Relaxed structures: InGaAlAs3

Biaxial strain was applied to InGaAlAs3 in the (100) plane. Positive strain is tensile. Indices refer to the conventional cell of the ordered crystal (Imm2). On the tetragonal axes of the simpler crystal in which Al and Ga aren't told apart, (100) is of the type {100}. The atoms and the rest of the lattice relaxed, so that the only stress is the imposed one.

InGaAlAs3 (Imm2), -1.5% biaxial strain in the (100) plane, relaxed in PBE (Quantum ESPRESSO):
{"group": "Imm2", "cell": {"a": 4.1, "b": 4.196, "c": 17.415}, "sites": [["Al", "2a", 0, 0, 0.9956], ["As", "2b", 0, 0.5, 0.2592], ["As", "2b", 0, 0.5, 0.5743], ["As", "2b", 0, 0.5, 0.9181], ["Ga", "2a", 0, 0, 0.3371], ["In", "2a", 0, 0, 0.6657]]}

InGaAlAs3 (Imm2), +1.5% biaxial strain in the (100) plane, relaxed in PBE (Quantum ESPRESSO):
{"group": "Imm2", "cell": {"a": 4.122, "b": 4.225, "c": 17.945}, "sites": [["Al", "2a", 0, 0, 0.0032], ["As", "2b", 0, 0.5, 0.2422], ["As", "2b", 0, 0.5, 0.583], ["As", "2b", 0, 0.5, 0.9266], ["Ga", "2a", 0, 0, 0.6621], ["In", "2a", 0, 0, 0.333]]}

InGaAlAs3 (Imm2), +3% biaxial strain in the (100) plane, relaxed in PBE (Quantum ESPRESSO):
{"group": "Imm2", "cell": {"a": 4.093, "b": 4.288, "c": 18.21}, "sites": [["Al", "2a", 0, 0, 0.0028], ["As", "2b", 0, 0.5, 0.2427], ["As", "2b", 0, 0.5, 0.5833], ["As", "2b", 0, 0.5, 0.9269], ["Ga", "2a", 0, 0, 0.6618], ["In", "2a", 0, 0, 0.3324]]}

InGaAlAs3 (Imm2), +3% biaxial strain in the (100) plane, other dimensions held, relaxed in PBE (Quantum ESPRESSO):
{"group": "Imm2", "cell": {"a": 4.156, "b": 4.288, "c": 18.21}, "sites": [["Al", "2a", 0, 0, 0.0031], ["As", "2b", 0, 0.5, 0.2425], ["As", "2b", 0, 0.5, 0.583], ["As", "2b", 0, 0.5, 0.9265], ["Ga", "2a", 0, 0, 0.6621], ["In", "2a", 0, 0, 0.3328]]}
